Relaxed structures: Au2O3

In Au2O3, every Au atom was replaced by Al or Bi. Each began in the structure of Au2O3, and the atoms and the lattice relaxed within its symmetry.

Bi2O3 (Fdd2), relaxed in PBE (doubtful):
{"group": "Fdd2", "cell": {"a": 11.096, "b": 17.884, "c": 3.743}, "sites": [["Bi", "16b", 0.1092, 0.2, 0.5737], ["O", "8a", 0, 0, 0.6605], ["O", "16b", 0.0241, 0.3084, 0.4995]]}
